Relaxed structures from a DFT study of Ta on In's site in InAs (F-43m)

They can include metastable forms, forms that only their symmetry keeps from distorting, and reference structures, such as a clean host or a free molecule. Many lattices were held, and may come from another functional.

A supercell with the defect (32 As, 31 In and 1 Ta atoms, charge +2), relaxed in r2SCAN:
64
Lattice="0 12.2627 0 -12.2627 0 0 0 0 12.2627" pbc="T T T"
In -6.132 0 0
Ta 0 0 0
In -3.077 3.076 0.04
In -6.132 6.131 -0.001
In 0 6.132 0
In -9.187 9.187 0.04
As -10.822 1.441 1.441
As -1.441 10.822 1.441
As -4.61 1.53 1.53
As -7.676 4.587 1.533
As -1.53 4.61 1.529
As -10.733 7.653 1.53
As -4.587 7.676 1.533
As -7.653 10.733 1.53
In -3.076 0.04 3.076
In -6.132 3.072 3.072
In -0.04 3.076 3.076
In -9.191 6.13 3.072
In -3.072 6.132 3.071
In -12.223 9.187 3.076
In -6.131 9.191 3.072
In -9.187 12.222 3.076
As -7.676 1.534 4.587
As -1.53 1.53 4.609
As -10.729 4.587 4.586
As -4.6 4.6 4.6
As -7.663 7.662 4.6
As -1.534 7.676 4.586
As -10.733 10.732 4.61
As -4.587 10.729 4.587
In -6.132 0 6.131
In 0 0 6.131
In -9.191 3.072 6.13
In -3.072 3.072 6.132
In -6.132 6.131 6.131
In 0 6.131 6.131
In -9.191 9.191 6.132
In -3.072 9.191 6.131
As -10.733 1.53 7.653
As -4.587 1.534 7.675
As -7.663 4.6 7.662
As -1.534 4.587 7.675
As -10.729 7.676 7.676
As -4.601 7.663 7.662
As -7.676 10.729 7.676
As -1.53 10.733 7.653
In -9.187 0.04 9.186
In -12.223 3.076 9.186
In -6.131 3.072 9.19
In -9.191 6.132 9.191
In -3.072 6.131 9.19
In -6.132 9.191 9.191
In -0.04 9.187 9.186
In -3.076 12.223 9.186
As -7.653 1.53 10.732
As -10.733 4.609 10.733
As -4.587 4.587 10.729
As -7.676 7.676 10.729
As -1.53 7.653 10.732
As -4.61 10.733 10.733
As -1.441 1.441 10.821
As -10.822 10.822 10.822
In -9.187 3.076 12.222
In -3.076 9.187 12.222

A supercell with the defect (108 As, 107 In and 1 Ta atoms, charge +2), relaxed in r2SCAN:
216
Lattice="0 18.3941 0 -18.3941 0 0 0 0 18.3941" pbc="T T T"
In -12.235 0 0
In -6.159 0 0
Ta 0 0 0
In -9.197 3.07 0
In -3.078 3.078 0.043
In -6.124 6.124 0.003
In 0 6.159 0
In -15.324 9.197 0
In -9.197 9.197 0
In -3.07 9.197 0
In 0 12.235 0
In -12.27 12.27 0.003
In -15.316 15.316 0.043
In -9.197 15.324 0
As -16.956 1.439 1.439
As -1.439 16.955 1.439
As -10.723 1.535 1.536
As -4.616 1.528 1.529
As -13.813 4.581 1.537
As -7.664 4.599 1.532
As -1.528 4.615 1.529
As -16.859 7.671 1.536
As -10.736 7.658 1.531
As -4.599 7.664 1.532
As -13.795 10.73 1.532
As -7.658 10.736 1.531
As -1.536 10.723 1.536
As -16.866 13.778 1.529
As -10.73 13.795 1.532
As -4.581 13.813 1.537
As -13.779 16.866 1.529
As -7.671 16.859 1.536
In -9.197 0 3.07
In -3.078 0.043 3.078
In -12.257 3.064 3.063
In -6.142 3.077 3.077
In -0.043 3.078 3.078
In -15.331 6.137 3.063
In -9.198 6.134 3.067
In -3.077 6.142 3.077
In -12.26 9.196 3.067
In -6.133 9.199 3.067
In 0 9.197 3.07
In -15.317 12.252 3.077
In -9.196 12.261 3.067
In -3.063 12.258 3.063
In -18.351 15.316 3.078
In -12.252 15.318 3.077
In -6.137 15.331 3.063
In -15.316 18.351 3.078
As -13.813 1.537 4.581
As -7.664 1.531 4.599
As -1.528 1.528 4.616
As -16.858 4.581 4.581
As -10.733 4.597 4.597
As -4.601 4.601 4.601
As -13.797 7.662 4.597
As -7.666 7.665 4.598
As -1.532 7.664 4.599
As -16.863 10.73 4.599
As -10.729 10.729 4.598
As -4.597 10.732 4.597
As -13.793 13.793 4.601
As -7.662 13.797 4.597
As -1.537 13.813 4.581
As -16.866 16.866 4.616
As -10.73 16.862 4.599
As -4.581 16.857 4.581
In -6.124 0.003 6.124
In -15.331 3.064 6.137
In -9.198 3.067 6.133
In -3.077 3.077 6.142
In -12.262 6.132 6.132
In -6.136 6.136 6.136
In -0.003 6.124 6.124
In -15.327 9.196 6.133
In -9.197 9.197 6.133
In -3.067 9.199 6.133
In -18.391 12.27 6.124
In -12.258 12.258 6.136
In -6.132 12.262 6.132
In -15.317 15.318 6.142
In -9.196 15.327 6.133
In -3.063 15.331 6.137
In -12.27 18.391 6.124
In 0 0 6.159
As -16.859 1.535 7.671
As -10.736 1.53 7.659
As -4.599 1.531 7.664
As -13.797 4.597 7.662
As -7.666 4.598 7.666
As -1.532 4.599 7.664
As -16.864 7.658 7.659
As -10.73 7.664 7.664
As -4.598 7.665 7.666
As -13.796 10.729 7.666
As -7.664 10.73 7.664
As -1.53 10.736 7.659
As -16.863 13.795 7.664
As -10.729 13.796 7.666
As -4.597 13.797 7.662
As -13.795 16.862 7.664
As -7.658 16.864 7.659
As -1.536 16.859 7.671
In -15.324 0 9.197
In -9.197 0 9.197
In -3.07 0 9.197
In -12.26 3.067 9.196
In -6.133 3.067 9.198
In 0 3.07 9.197
In -15.327 6.134 9.196
In -9.197 6.134 9.197
In -3.067 6.134 9.198
In -12.261 9.197 9.197
In -6.133 9.197 9.197
In 0 9.197 9.197
In -15.327 12.261 9.198
In -9.197 12.261 9.197
In -3.067 12.261 9.196
In -12.26 15.327 9.198
In -6.133 15.327 9.196
In 0 15.324 9.197
As -13.795 1.531 10.73
As -7.658 1.53 10.736
As -1.536 1.535 10.723
As -16.863 4.599 10.73
As -10.729 4.598 10.729
As -4.597 4.597 10.733
As -13.796 7.665 10.729
As -7.664 7.664 10.73
As -1.53 7.658 10.736
As -16.864 10.736 10.736
As -10.73 10.73 10.73
As -4.598 10.729 10.729
As -13.797 13.797 10.733
As -7.666 13.796 10.729
As -1.532 13.795 10.73
As -16.859 16.859 10.723
As -10.736 16.864 10.736
As -4.599 16.862 10.73
In 0 0 12.235
In -12.27 0.003 12.27
In -15.317 3.077 12.252
In -9.196 3.067 12.26
In -3.063 3.064 12.257
In -18.391 6.124 12.27
In -12.258 6.136 12.258
In -6.132 6.132 12.262
In -15.327 9.199 12.26
In -9.197 9.197 12.26
In -3.067 9.196 12.26
In -12.262 12.262 12.262
In -6.136 12.258 12.258
In -0.003 12.27 12.27
In -15.331 15.331 12.257
In -9.198 15.327 12.26
In -3.077 15.318 12.252
In -6.124 18.391 12.27
As -16.866 1.528 13.779
As -10.73 1.531 13.795
As -4.581 1.537 13.813
As -13.793 4.601 13.793
As -7.662 4.597 13.797
As -1.537 4.581 13.813
As -16.863 7.664 13.795
As -10.729 7.665 13.796
As -4.597 7.662 13.797
As -13.797 10.732 13.797
As -7.666 10.729 13.796
As -1.532 10.73 13.795
As -16.858 13.813 13.813
As -10.733 13.797 13.797
As -4.601 13.793 13.793
As -13.813 16.857 13.813
As -7.664 16.862 13.795
As -1.528 16.866 13.779
In -15.316 0.043 15.316
In -9.197 0 15.324
In -18.351 3.078 15.316
In -12.252 3.077 15.317
In -6.137 3.064 15.331
In -15.317 6.142 15.317
In -9.196 6.134 15.327
In -3.063 6.137 15.331
In -12.26 9.199 15.327
In -6.133 9.196 15.327
In 0 9.197 15.324
In -15.331 12.258 15.331
In -9.198 12.261 15.327
In -3.077 12.252 15.317
In -12.257 15.331 15.331
In -6.142 15.318 15.317
In -0.043 15.316 15.316
In -3.078 18.351 15.316
As -13.779 1.528 16.866
As -7.671 1.535 16.859
As -16.866 4.615 16.866
As -10.73 4.599 16.863
As -4.581 4.581 16.858
As -13.795 7.664 16.863
As -7.658 7.658 16.864
As -1.536 7.671 16.859
As -16.859 10.723 16.859
As -10.736 10.736 16.864
As -4.599 10.73 16.863
As -13.813 13.813 16.858
As -7.664 13.795 16.863
As -1.528 13.778 16.866
As -10.723 16.859 16.859
As -4.616 16.866 16.866
As -1.439 1.439 16.956
As -16.956 16.955 16.956
In -15.316 3.078 18.351
In -12.27 6.124 18.391
In -6.124 12.27 18.391
In -3.078 15.316 18.351

A supercell with the defect (32 As, 31 In and 1 Ta atoms, charge +2), relaxed in HSE06 with r2SCAN's correction to the forces for the k-mesh:
64
Lattice="0 12.2189 0 -12.2189 0 0 0 0 12.2189" pbc="T T T"
In -6.111 0 0.002
Ta -0.001 0 0
In -3.07 3.067 0.045
In -6.109 6.111 -0.001
In -0.001 6.11 0
In -9.152 9.15 0.046
As -10.779 1.439 1.439
As -1.439 10.779 1.44
As -4.595 1.526 1.525
As -7.647 4.573 1.526
As -1.524 4.595 1.524
As -10.693 7.625 1.525
As -4.569 7.649 1.527
As -7.623 10.694 1.525
In -3.068 0.043 3.067
In -6.113 3.063 3.063
In -0.045 3.067 3.068
In -9.157 6.106 3.063
In -3.062 6.111 3.061
In -12.175 9.151 3.068
In -6.107 9.156 3.063
In -9.152 12.173 3.069
As -7.649 1.529 4.57
As -1.524 1.525 4.593
As -10.69 4.571 4.57
As -4.583 4.585 4.584
As -7.633 7.635 4.584
As -1.527 7.65 4.569
As -10.692 10.693 4.595
As -4.569 10.692 4.57
In -6.109 0 6.108
In -9.16 3.06 6.11
In -3.061 3.06 6.111
In -6.11 6.108 6.111
In -0.001 6.11 6.108
In -9.156 9.155 6.114
In -3.062 9.157 6.108
In 0 12.218 6.109
As -10.695 1.525 7.625
As -4.57 1.53 7.647
As -7.635 4.584 7.635
As -1.527 4.572 7.646
As -10.69 7.648 7.648
As -4.583 7.637 7.634
As -7.646 10.693 7.647
As -1.524 10.695 7.624
In -9.152 0.042 9.151
In -12.177 3.068 9.151
In -6.11 3.06 9.159
In -9.159 6.109 9.159
In -3.063 6.107 9.156
In -6.111 9.158 9.159
In -0.045 9.15 9.152
In -3.069 12.174 9.151
As -7.626 1.525 10.694
As -10.694 4.593 10.694
As -4.57 4.571 10.689
As -7.648 7.65 10.689
As -1.525 7.625 10.693
As -4.593 10.696 10.695
As -1.439 1.44 10.779
As -10.779 10.78 10.779
In -9.152 3.068 12.177
In -3.067 9.152 12.176

A supercell with the defect (32 As, 31 In and 1 Ta atoms, charge +2), relaxed in PBEsol with r2SCAN's correction to the forces for the k-mesh:
64
Lattice="0 12.2452 0 -12.2452 0 0 0 0 12.2452" pbc="T T T"
In -6.123 0 0
Ta 0 0.001 -0.001
In -3.069 3.067 0.038
In -12.244 6.122 -0.001
In -6.123 6.122 0
In -9.178 9.177 0.038
As -10.806 1.438 1.436
As -1.432 10.813 1.433
As -4.604 1.529 1.527
As -7.664 4.582 1.531
As -1.526 4.604 1.525
As -10.718 7.643 1.527
As -4.58 7.665 1.532
As -7.641 10.719 1.526
In -3.071 0.036 3.069
In -6.125 3.067 3.07
In -0.038 3.068 3.067
In -9.18 6.12 3.068
In -3.069 6.119 3.069
In -12.208 9.176 3.071
In -6.125 9.175 3.07
In -9.178 12.206 3.068
As -7.666 1.532 4.58
As -1.525 1.526 4.6
As -10.715 4.581 4.58
As -4.593 4.592 4.595
As -7.652 7.649 4.594
As -1.533 7.666 4.58
As -10.715 10.717 4.604
As -4.581 10.714 4.58
In -12.244 0 6.123
In -6.124 0.001 6.124
In -9.179 3.067 6.123
In -3.065 3.063 6.122
In -6.122 6.122 6.123
In -0.001 6.123 6.122
In -9.178 9.175 6.125
In -3.07 9.176 6.126
As -10.717 1.529 7.642
As -7.651 4.595 7.649
As -1.526 10.72 7.641
As -4.58 1.533 7.664
As -1.532 4.582 7.663
As -10.714 7.665 7.665
As -4.596 7.652 7.653
As -7.664 10.714 7.664
In -9.178 0.036 9.177
In -12.209 3.07 9.177
In -6.124 3.068 9.177
In -9.178 6.122 9.178
In -3.07 6.121 9.178
In -6.123 9.18 9.182
In -0.039 9.178 9.178
In -3.068 12.209 9.177
As -7.641 1.528 10.716
As -10.715 4.604 10.717
As -4.581 4.58 10.713
As -1.526 7.642 10.716
As -7.664 7.666 10.714
As -4.6 10.72 10.719
As -1.436 1.44 10.806
As -10.807 10.809 10.807
In -9.176 3.067 12.209
In -3.068 9.174 12.209
